Relaxed structures: Cu2ZnGeS4

In Cu2ZnGeS4, one Zn atom in 4 was replaced by V, W or Ir. All runs used one cell of 32 atoms, in which the atoms and the lattice relaxed.

Cu2ZnGeS4 (I-42m), relaxed in vdW-DF3-opt2 (Quantum ESPRESSO):
{"group": "I-42m", "cell": {"a": 5.294, "c": 10.605}, "sites": [["Cu", "4d", 0, 0.5, 0.25], ["Ge", "2b", 0, 0, 0.5], ["S", "8i", 0.2438, 0.2438, 0.6284], ["Zn", "2a", 0, 0, 0]]}

Cu2ZnGeS4 (I-42m), relaxed in r2SCAN+D3(BJ)-ATM+SOC (our DFT code):
{"group": "I-42m", "cell": {"a": 5.262, "c": 10.574}, "sites": [["Cu", "4d", 0, 0.5, 0.25], ["Ge", "2b", 0, 0, 0.5], ["S", "8i", 0.2424, 0.2424, 0.6271], ["Zn", "2a", 0, 0, 0]]}

V substituting for Zn in Cu2ZnGeS4 (I-42m), 1 in 4, spin-polarized, relaxed in PBEsol (our DFT code) (doubtful):
{"group": "I-4m2", "cell": {"a": 7.466, "c": 20.94}, "sites": [["Cu", "16j", 0.2477, 0.2501, 0.8751], ["Ge", "4e", 0, 0, 0.252], ["Ge", "4f", 0, 0.5, 0.0022], ["S", "8i", 0, 0.2381, 0.0649], ["S", "8i", 0, 0.2428, 0.8129], ["S", "8i", 0, 0.247, 0.316], ["S", "8i", 0, 0.2557, 0.5647], ["V", "2a", 0, 0, 0], ["Zn", "2b", 0, 0, 0.5], ["Zn", "2c", 0, 0.5, 0.25], ["Zn", "2d", 0, 0.5, 0.75]]}

W substituting for Zn in Cu2ZnGeS4 (I-42m), 1 in 4, spin-polarized, relaxed in r2SCAN (our DFT code):
{"group": "I-4m2", "cell": {"a": 7.554, "c": 21.165}, "sites": [["Cu", "16j", 0.2469, 0.2527, 0.8741], ["Ge", "4e", 0, 0, 0.2519], ["Ge", "4f", 0, 0.5, 0.0015], ["S", "8i", 0, 0.2362, 0.0666], ["S", "8i", 0, 0.2416, 0.8115], ["S", "8i", 0, 0.2451, 0.3146], ["S", "8i", 0, 0.2544, 0.5646], ["W", "2a", 0, 0, 0], ["Zn", "2b", 0, 0, 0.5], ["Zn", "2c", 0, 0.5, 0.25], ["Zn", "2d", 0, 0.5, 0.75]]}

W substituting for Zn in Cu2ZnGeS4 (I-42m), 1 in 4, spin-polarized, relaxed in PBEsol (our DFT code):
{"group": "I-4m2", "cell": {"a": 7.545, "c": 20.922}, "sites": [["Cu", "16j", 0.2462, 0.2533, 0.8737], ["Ge", "4e", 0, 0, 0.2527], ["Ge", "4f", 0, 0.5, 0.0019], ["S", "8i", 0, 0.2314, 0.0673], ["S", "8i", 0, 0.2439, 0.8122], ["S", "8i", 0, 0.2497, 0.3162], ["S", "8i", 0, 0.252, 0.5655], ["W", "2a", 0, 0, 0], ["Zn", "2b", 0, 0, 0.5], ["Zn", "2c", 0, 0.5, 0.25], ["Zn", "2d", 0, 0.5, 0.75]]}

Ir substituting for Zn in Cu2ZnGeS4 (I-42m), 1 in 4, relaxed in r2SCAN (our DFT code):
{"group": "I-4m2", "cell": {"a": 7.547, "c": 20.812}, "sites": [["Cu", "16j", 0.2438, 0.2503, 0.1234], ["Ge", "4e", 0, 0, 0.2509], ["Ge", "4f", 0, 0.5, 0.0003], ["Ir", "2a", 0, 0, 0], ["S", "8i", 0, 0.2411, 0.8138], ["S", "8i", 0, 0.2444, 0.3151], ["S", "8i", 0, 0.2508, 0.0601], ["S", "8i", 0, 0.2579, 0.5641], ["Zn", "2b", 0, 0, 0.5], ["Zn", "2c", 0, 0.5, 0.25], ["Zn", "2d", 0, 0.5, 0.75]]}

Ir substituting for Zn in Cu2ZnGeS4 (I-42m), 1 in 4, relaxed in PBEsol (our DFT code):
{"group": "I-4m2", "cell": {"a": 7.513, "c": 20.615}, "sites": [["Cu", "16j", 0.2449, 0.2499, 0.1236], ["Ge", "4e", 0, 0, 0.251], ["Ge", "4f", 0, 0.5, 0.0011], ["Ir", "2a", 0, 0, 0], ["S", "8i", 0, 0.2433, 0.8148], ["S", "8i", 0, 0.2466, 0.3162], ["S", "8i", 0, 0.2477, 0.0613], ["S", "8i", 0, 0.2565, 0.5647], ["Zn", "2b", 0, 0, 0.5], ["Zn", "2c", 0, 0.5, 0.25], ["Zn", "2d", 0, 0.5, 0.75]]}

Ir substituting for Zn in Cu2ZnGeS4 (I-42m), 1 in 4, relaxed in vdW-DF3-opt2 (Quantum ESPRESSO):
{"group": "I-4m2", "cell": {"a": 7.578, "c": 20.753}, "sites": [["Cu", "16j", 0.2446, 0.25, 0.1237], ["Ge", "4e", 0, 0, 0.251], ["Ge", "4f", 0, 0.5, 0.001], ["Ir", "2a", 0, 0, 0], ["S", "8i", 0, 0.2434, 0.8147], ["S", "8i", 0, 0.247, 0.3161], ["S", "8i", 0, 0.2477, 0.0612], ["S", "8i", 0, 0.2565, 0.5647], ["Zn", "2b", 0, 0, 0.5], ["Zn", "2c", 0, 0.5, 0.25], ["Zn", "2d", 0, 0.5, 0.75]]}

Ir substituting for Zn in Cu2ZnGeS4 (I-42m), 1 in 4, relaxed in r2SCAN+D3(BJ)-ATM+SOC (our DFT code):
{"group": "I-4m2", "cell": {"a": 7.526, "c": 20.685}, "sites": [["Cu", "16j", 0.244, 0.2503, 0.1235], ["Ge", "4e", 0, 0, 0.2509], ["Ge", "4f", 0, 0.5, 0.0002], ["Ir", "2a", 0, 0, 0], ["S", "8i", 0, 0.2412, 0.8139], ["S", "8i", 0, 0.2445, 0.3151], ["S", "8i", 0, 0.2517, 0.0601], ["S", "8i", 0, 0.2576, 0.5643], ["Zn", "2b", 0, 0, 0.5], ["Zn", "2c", 0, 0.5, 0.25], ["Zn", "2d", 0, 0.5, 0.75]]}
